Relaxed structures: BaZnP2O7

In BaZnP2O7, one Zn atom in 4 was replaced by Ga, Sb or Hg. All runs used one cell of 44 atoms, in which the atoms and the lattice relaxed.

BaZnP2O7 (P-1), relaxed in HSE06:
{"group": "P-1", "cell": {"a": 5.328, "b": 7.506, "c": 7.604, "alpha": 102.76, "beta": 93.08, "gamma": 94.12}, "sites": [["Ba", "2i", 0.1992, 0.2809, 0.4348], ["O", "2i", 0.0754, 0.8855, 0.2955], ["O", "2i", 0.1159, 0.8483, 0.9036], ["O", "2i", 0.2112, 0.5326, 0.7484], ["O", "2i", 0.2696, 0.6329, 0.085], ["O", "2i", 0.2967, 0.6509, 0.4195], ["O", "2i", 0.4305, 0.2311, 0.1051], ["O", "2i", 0.4502, 0.1162, 0.704], ["P", "2i", 0.2955, 0.6941, 0.8968], ["P", "2i", 0.3001, 0.7681, 0.2823], ["Zn", "2i", 0.1999, 0.1101, 0.8939]]}

BaZnP2O7 (P-1), relaxed in PBEsol:
{"group": "P-1", "cell": {"a": 5.295, "b": 7.383, "c": 7.553, "alpha": 102.55, "beta": 92.95, "gamma": 94.22}, "sites": [["Ba", "2i", 0.1969, 0.2781, 0.4334], ["O", "2i", 0.0727, 0.8869, 0.2989], ["O", "2i", 0.1098, 0.8466, 0.9057], ["O", "2i", 0.2071, 0.5236, 0.7489], ["O", "2i", 0.2712, 0.6261, 0.0887], ["O", "2i", 0.2995, 0.6504, 0.4278], ["O", "2i", 0.4295, 0.2321, 0.107], ["O", "2i", 0.4466, 0.1116, 0.7015], ["P", "2i", 0.2939, 0.6895, 0.8976], ["P", "2i", 0.3018, 0.768, 0.2863], ["Zn", "2i", 0.1986, 0.1125, 0.8956]]}

Ga substituting for Zn in BaZnP2O7 (P-1), 1 in 4, spin-polarized, relaxed in HSE06:
44
Lattice="-4.8506 -7.447 0.0379 5.0405 -1.7285 7.3535 -0.9087 5.7479 7.4274" pbc="T T T"
Zn -1.065 -1.046 0.821
O 0.365 -1.425 2.16
O -3.769 -3.313 3.092
Ba -4.079 -6.097 3.234
Ba -1.142 -3.079 4.189
O -1.48 -5.885 4.325
O -0.845 -0.448 5.114
O 2.127 -0.42 5.207
O -3.367 -0.296 5.235
P -1.459 -7.001 5.332
P -2.055 0.473 5.309
O -4.169 -4.76 5.546
O 1.049 -4.607 5.495
P 1.448 -3.7 6.604
O 2.911 -3.262 6.589
Ga 0.705 -0.502 6.623
P -3.904 -3.815 6.663
O -2.481 -3.243 6.683
O -4.963 -2.693 6.703
O 0.495 -2.475 6.681
O -1.446 -6.352 6.802
O -1.966 1.103 6.785
O 1.217 -4.509 7.972
O 0.754 2.837 8.008
O 4.393 -0.805 8.069
O -3.641 -0.12 8.221
P 3.328 0.315 8.173
P -2.209 0.417 8.219
Zn -1.474 -2.692 8.285
O -1.202 -0.747 8.308
O 1.944 -0.317 8.27
O -1.185 -6.154 9.278
O -1.929 1.446 9.252
P 1.269 -3.904 9.461
P 0.733 3.481 9.48
O -0.002 -3.054 9.6
O 2.542 -3.075 9.565
O -2.868 -3.105 9.659
O 0.744 2.347 10.465
Ba 0.4 -0.37 10.647
Ba 3.382 2.647 11.559
O 3.012 -0.1 11.696
O -1.105 -2.103 12.638
Zn 0.324 -2.445 14.034

Ga substituting for Zn in BaZnP2O7 (P-1), 1 in 4, spin-polarized, relaxed in PBEsol:
44
Lattice="-4.799 -7.3308 0.0167 5.0161 -1.6997 7.3234 -0.8876 5.6717 7.3901" pbc="T T T"
Zn -1.028 -1.038 0.788
O 0.373 -1.37 2.173
O -3.701 -3.28 3.137
Ba -4.043 -6.019 3.196
O -1.462 -5.765 4.233
Ba -1.092 -3.014 4.165
O -0.799 -0.413 5.062
O 2.097 -0.438 5.148
O -3.34 -0.31 5.182
P -2.036 0.495 5.243
P -1.441 -6.88 5.259
O 1.04 -4.616 5.474
O 0.637 2.582 5.495
O 2.898 -3.198 6.54
P -3.868 -3.784 6.618
P 1.441 -3.689 6.581
O -2.442 -3.194 6.603
Ga 0.678 -0.479 6.612
O -1.442 -6.197 6.726
O -4.946 -2.658 6.677
O 0.436 -2.485 6.679
O -1.949 1.166 6.715
O 1.259 -4.511 7.962
O 4.393 -0.764 8.019
O 0.771 2.75 8.001
P 3.313 0.36 8.137
Zn -1.385 -2.674 8.177
O -1.111 -0.711 8.195
O -3.582 -0.113 8.183
P -2.152 0.45 8.154
O 1.925 -0.287 8.273
O -1.125 -5.968 9.204
O -1.847 1.478 9.198
P 1.311 -3.856 9.443
O 2.59 -3.015 9.533
P 0.768 3.449 9.462
O -2.768 -3.017 9.589
O 0.029 -2.999 9.567
O 0.775 2.331 10.485
Ba 0.398 -0.366 10.586
Ba 3.386 2.647 11.509
O 2.991 -0.06 11.572
O -1.046 -2.052 12.539
Zn 0.347 -2.381 13.969

Ga substituting for Zn in BaZnP2O7 (P-1), 1 in 4, spin-polarized, relaxed in r2SCAN:
44
Lattice="-4.8252 -7.3298 0.0111 5.0517 -1.6991 7.3777 -0.8653 5.6589 7.4228" pbc="T T T"
Zn -1.04 -1.042 0.802
O 0.356 -1.386 2.178
O -3.735 -3.278 3.111
Ba -4.043 -6.038 3.202
Ba -1.114 -3.024 4.196
O -1.453 -5.793 4.272
O -0.775 -0.434 5.102
O 2.16 -0.464 5.212
O -3.302 -0.343 5.215
P -1.421 -6.893 5.301
P -2.009 0.465 5.275
O -4.125 -4.733 5.548
O 1.075 -4.597 5.527
P 1.469 -3.675 6.629
O 2.925 -3.206 6.609
Ga 0.727 -0.483 6.635
P -3.857 -3.782 6.662
O -2.439 -3.191 6.67
O -4.931 -2.667 6.716
O 0.491 -2.459 6.714
O -1.933 1.136 6.737
O -1.426 -6.214 6.761
O 1.261 -4.485 8.004
O 0.8 2.756 8.046
O 4.427 -0.759 8.074
Zn -1.397 -2.666 8.249
O -3.576 -0.104 8.198
P 3.344 0.35 8.174
P -2.149 0.45 8.182
O -1.128 -0.711 8.259
O 1.973 -0.316 8.281
O -1.162 -5.976 9.235
O -1.864 1.492 9.207
P 1.311 -3.852 9.486
P 0.778 3.44 9.505
O -2.809 -3.005 9.636
O 0.029 -3.009 9.611
O 2.574 -3.003 9.581
O 0.792 2.326 10.517
Ba 0.452 -0.385 10.631
Ba 3.42 2.632 11.59
O 3.056 -0.099 11.658
O -1.003 -2.06 12.62
Zn 0.39 -2.387 14.046

Sb substituting for Zn in BaZnP2O7 (P-1), 1 in 4, spin-polarized, relaxed in HSE06:
44
Lattice="-4.8976 -7.5847 -0.0041 5.1593 -1.7652 7.4199 -0.803 5.8202 7.396" pbc="T T T"
Zn -1.097 -1 0.769
O 0.439 -1.337 2.153
Ba -4.025 -6.079 3.161
O -3.735 -3.282 3.207
Ba -1.126 -3.055 4.147
O -1.235 -5.81 4.421
O -0.765 -0.403 5.034
O -3.283 -0.354 5.136
O 2.271 -0.152 5.146
P -2.018 0.481 5.229
P -1.307 -6.974 5.359
O 0.629 2.733 5.496
O 1.498 -5.116 5.657
P -3.985 -3.878 6.583
O -2.602 -3.246 6.567
O -5.085 -2.776 6.626
P 1.488 -4.052 6.698
O 0.194 -3.229 6.657
O 2.772 -3.192 6.678
Sb 0.766 -0.35 6.682
O -1.923 1.047 6.734
O -1.331 -6.417 6.864
O 0.773 2.908 7.975
O 1.474 -4.763 8.144
Zn -1.275 -2.92 8.097
O 4.525 -0.793 8.117
O -3.579 -0.258 8.118
P -2.16 0.298 8.144
O -1.138 -0.869 8.172
P 3.558 0.393 8.287
O 2.145 -0.126 8.493
O -1.89 1.273 9.23
O -0.875 -6.231 9.318
P 0.853 3.561 9.445
P 1.437 -3.993 9.548
O -2.705 -3.296 9.526
O 2.721 -3.163 9.622
O 0.175 -3.126 9.578
O 0.796 2.434 10.452
Ba 0.529 -0.42 10.683
Ba 3.435 2.686 11.602
O 3.175 -0.126 11.697
O -0.931 -2.109 12.628
Zn 0.508 -2.571 13.98

Sb substituting for Zn in BaZnP2O7 (P-1), 1 in 4, spin-polarized, relaxed in PBEsol:
44
Lattice="-4.8675 -7.441 -0.0098 5.1314 -1.7286 7.3831 -0.7985 5.716 7.3632" pbc="T T T"
Zn -1.085 -0.996 0.752
O 0.416 -1.301 2.166
Ba -4.019 -5.997 3.141
O -3.705 -3.24 3.242
Ba -1.114 -2.975 4.132
O -1.248 -5.68 4.33
O -0.737 -0.378 4.974
O -3.265 -0.371 5.097
O 2.256 -0.212 5.051
P -2.009 0.498 5.176
P -1.311 -6.847 5.285
O 0.605 2.623 5.477
O -2.573 -3.189 6.528
P -3.963 -3.832 6.557
O 0.178 -3.174 6.628
O 2.776 -3.149 6.628
O -5.076 -2.723 6.612
P 1.48 -4.012 6.668
Sb 0.763 -0.357 6.655
O -1.904 1.099 6.68
O -1.37 -6.258 6.791
O 0.776 2.802 7.968
O 1.475 -4.721 8.127
Zn -1.271 -2.883 8.062
O -1.093 -0.835 8.123
O 4.525 -0.757 8.071
O -3.55 -0.228 8.096
P -2.126 0.344 8.102
P 3.529 0.422 8.242
O 2.123 -0.132 8.482
O -1.832 1.334 9.182
O -0.872 -6.025 9.251
P 0.852 3.495 9.433
P 1.434 -3.919 9.526
O -2.676 -3.192 9.497
O 0.156 -3.055 9.554
O 2.719 -3.069 9.59
O 0.808 2.378 10.468
Ba 0.516 -0.413 10.615
O 3.141 -0.075 11.583
Ba 3.432 2.682 11.554
O -0.9 -2.072 12.543
O 0.669 0.614 13.003
Zn 0.51 -2.484 13.924

Sb substituting for Zn in BaZnP2O7 (P-1), 1 in 4, spin-polarized, relaxed in r2SCAN:
44
Lattice="-4.8956 -7.4519 -0.0115 5.1611 -1.7296 7.4287 -0.7776 5.7093 7.3885" pbc="T T T"
Zn -1.102 -0.997 0.753
O 0.4 -1.313 2.166
Ba -4.015 -6.016 3.145
O -3.73 -3.227 3.243
Ba -1.13 -2.977 4.162
O -1.249 -5.708 4.366
O -0.705 -0.369 5.003
O -3.221 -0.402 5.122
O 2.311 -0.221 5.125
P -1.985 0.483 5.201
P -1.292 -6.858 5.328
O 0.648 2.628 5.517
P -3.969 -3.843 6.593
O -2.59 -3.197 6.576
O -5.078 -2.744 6.641
P 1.486 -4.041 6.72
O 0.184 -3.223 6.672
O 2.768 -3.171 6.683
Sb 0.799 -0.366 6.685
O -1.893 1.073 6.701
O -1.336 -6.268 6.823
O 0.798 2.813 8.003
Zn -1.274 -2.895 8.101
O 4.55 -0.754 8.108
O -3.546 -0.231 8.1
P -2.127 0.331 8.121
O 1.486 -4.727 8.183
O -1.11 -0.845 8.159
P 3.573 0.43 8.273
O 2.169 -0.113 8.495
O -1.849 1.322 9.195
O -0.87 -6.035 9.278
O -2.714 -3.186 9.528
P 0.862 3.496 9.464
P 1.436 -3.922 9.571
O 0.156 -3.073 9.588
O 2.702 -3.058 9.624
O 0.825 2.382 10.491
Ba 0.553 -0.432 10.649
Ba 3.458 2.681 11.62
O 3.183 -0.098 11.659
O -0.864 -2.08 12.606
O 0.71 0.575 13.092
Zn 0.549 -2.502 13.978
